Relaxed structures: SnPtO4

The amount of Ge in a sheet of SnPtO4 was varied, by putting it in place of one Sn atom in cells of 36 and 24 atoms. In each cell the atoms and the in-plane lattice relaxed.

Ge substituting for Sn in a sheet of SnPtO4, 16.7% Ge, relaxed in HSE06:
36
Lattice="10.7535 0 0 -5.3768 9.3456 0 0 0 14.9846" pbc="T T F"
O 1.724 0.001 6.524
O 7.19 0.114 6.545
O 4.562 1.558 6.539
O 7.19 3.001 6.545
O 1.724 3.114 6.524
O -0.857 4.671 6.539
O 4.549 4.654 6.544
O 1.75 6.247 6.513
O 7.127 6.214 6.513
O -0.828 7.807 6.544
O 4.52 7.79 6.539
O 9.788 1.558 6.564
Pt 5.418 0.021 7.493
Pt 10.712 0.021 7.491
Sn 2.688 1.558 7.492
Ge 8.065 1.558 7.492
Pt -0.041 3.094 7.491
Pt 5.418 3.094 7.493
Sn 8.065 4.633 7.492
Sn 2.688 4.678 7.492
Pt 0 6.23 7.492
Pt 5.377 6.23 7.492
Sn -2.688 7.783 7.492
Sn 2.688 7.827 7.492
O 8.94 0.114 8.439
O 0.815 1.558 8.446
O 6.342 1.558 8.42
O 8.94 3.001 8.439
O 0.828 4.654 8.44
O 6.233 4.671 8.446
O 0.857 7.79 8.446
O 6.205 7.807 8.44
O 3.653 0.001 8.46
O 3.653 3.114 8.46
O -1.75 6.214 8.471
O 3.626 6.247 8.471

Ge substituting for Sn in a sheet of SnPtO4, 16.7% Ge, relaxed in PBEsol:
36
Lattice="10.8035 0 0 -5.4017 9.3923 0 0 0 14.9846" pbc="T T F"
O 1.719 0 6.504
O 7.214 0.114 6.525
O 4.599 1.565 6.522
O 9.848 1.565 6.548
O 7.214 3.017 6.525
O 1.719 3.131 6.504
O -0.847 4.694 6.522
O 4.585 4.678 6.528
O 7.148 6.244 6.492
O 1.746 6.279 6.492
O -0.817 7.846 6.528
O 4.555 7.829 6.522
Pt 5.443 0.02 7.493
Pt 10.762 0.02 7.491
Sn 2.701 1.565 7.492
Ge 8.103 1.565 7.492
Pt -0.041 3.11 7.491
Pt 5.443 3.11 7.493
Sn 2.701 4.702 7.492
Sn 8.103 4.658 7.492
Pt 0 6.262 7.492
Pt 5.402 6.262 7.492
Sn -2.701 7.822 7.492
Sn 2.701 7.865 7.492
O 6.357 1.565 8.436
O 3.683 0 8.481
O 8.992 0.114 8.459
O 0.803 1.565 8.462
O 8.992 3.017 8.459
O 3.683 3.131 8.481
O 0.817 4.678 8.456
O 6.248 4.694 8.462
O -1.746 6.244 8.493
O 3.656 6.279 8.493
O 0.847 7.829 8.462
O 6.219 7.846 8.456

Ge substituting for Sn in a sheet of SnPtO4, 16.7% Ge, relaxed in r2SCAN:
36
Lattice="10.7914 0 0 -5.3957 9.3857 0 0 0 14.9846" pbc="T T F"
O 1.734 0 6.511
O 7.221 0.117 6.531
O 4.577 1.564 6.522
O 7.221 3.011 6.531
O 1.734 3.129 6.511
O -0.86 4.69 6.523
O 4.564 4.674 6.528
O 7.156 6.239 6.499
O 1.76 6.276 6.499
O -0.832 7.84 6.528
O 4.535 7.824 6.523
O 9.818 1.564 6.55
Pt 5.437 0.021 7.493
Pt 10.75 0.021 7.492
Sn 2.698 1.564 7.492
Ge 8.094 1.564 7.492
Pt -0.042 3.107 7.492
Pt 5.437 3.107 7.493
Sn 2.698 4.699 7.492
Sn 8.094 4.652 7.492
Pt 0 6.257 7.492
Pt 5.396 6.257 7.492
Sn -2.698 7.815 7.492
Sn 2.698 7.862 7.492
O 6.369 1.564 8.434
O 3.662 0 8.473
O 8.966 0.117 8.453
O 0.819 1.564 8.463
O 8.966 3.011 8.453
O 3.662 3.129 8.473
O 0.832 4.674 8.456
O 6.256 4.69 8.462
O -1.76 6.239 8.485
O 3.635 6.276 8.485
O 0.86 7.824 8.462
O 6.228 7.84 8.456

Ge substituting for Sn in a sheet of SnPtO4, 25% Ge, relaxed in HSE06:
24
Lattice="-5.3512 6.203 0 -5.3512 -6.203 0 0 0 14.9846" pbc="T T F"
O -3.632 -3.09 6.518
O -6.193 -1.536 6.538
O -8.983 -0.012 6.518
O -3.544 0.109 6.54
O -6.165 1.551 6.535
O -3.544 2.992 6.54
O -6.193 4.638 6.538
O -6.31 -4.652 6.564
Pt -5.388 -3.116 7.493
Sn -8.027 -1.581 7.492
Sn -2.676 -1.52 7.492
Pt -5.315 0.014 7.492
Pt -0.037 0.014 7.493
Sn -8.027 1.551 7.492
Ge -2.676 1.551 7.492
Pt -5.315 3.087 7.492
O -4.538 -4.652 8.45
O -7.158 -3.211 8.445
O -4.509 -1.565 8.447
O -1.807 0.109 8.445
O -4.392 1.551 8.42
O -4.509 4.667 8.447
O -7.07 -0.012 8.466
O -7.07 3.113 8.466

Ge substituting for Sn in a sheet of SnPtO4, 25% Ge, relaxed in PBEsol:
24
Lattice="-5.376 6.2344 0 -5.376 -6.2344 0 0 0 14.9846" pbc="T T F"
O -6.326 -4.676 6.548
O -3.662 -3.105 6.498
O -6.208 -1.544 6.521
O -9.038 -0.012 6.498
O -3.57 0.109 6.52
O -6.177 1.559 6.519
O -3.57 3.008 6.52
O -6.208 4.661 6.521
Pt -5.413 -3.131 7.493
Sn -8.064 -1.589 7.492
Sn -2.688 -1.529 7.492
Pt -5.339 0.014 7.492
Pt -0.037 0.014 7.493
Sn -8.064 1.559 7.492
Ge -2.688 1.559 7.492
Pt -5.339 3.103 7.492
O -4.426 1.559 8.436
O -4.575 -4.676 8.466
O -7.182 -3.226 8.465
O -4.544 -1.574 8.463
O -7.09 -0.012 8.487
O -1.806 0.109 8.465
O -7.09 3.13 8.487
O -4.544 4.691 8.463

Ge substituting for Sn in a sheet of SnPtO4, 25% Ge, relaxed in r2SCAN:
24
Lattice="-5.3703 6.2285 0 -5.3703 -6.2285 0 0 0 14.9846" pbc="T T F"
O -6.338 -4.671 6.55
O -3.642 -3.101 6.505
O -6.216 -1.543 6.521
O -9.012 -0.013 6.505
O -3.551 0.112 6.526
O -6.188 1.557 6.518
O -3.551 3.002 6.526
O -6.216 4.657 6.521
Pt -5.408 -3.129 7.493
Sn -8.055 -1.589 7.492
Sn -2.685 -1.525 7.492
Pt -5.333 0.014 7.491
Pt -0.037 0.014 7.493
Sn -8.055 1.557 7.492
Ge -2.685 1.557 7.492
Pt -5.333 3.1 7.491
O -4.403 1.557 8.435
O -4.553 -4.671 8.466
O -7.189 -3.227 8.459
O -4.524 -1.571 8.463
O -7.099 -0.013 8.479
O -1.819 0.112 8.459
O -7.099 3.127 8.479
O -4.524 4.685 8.463
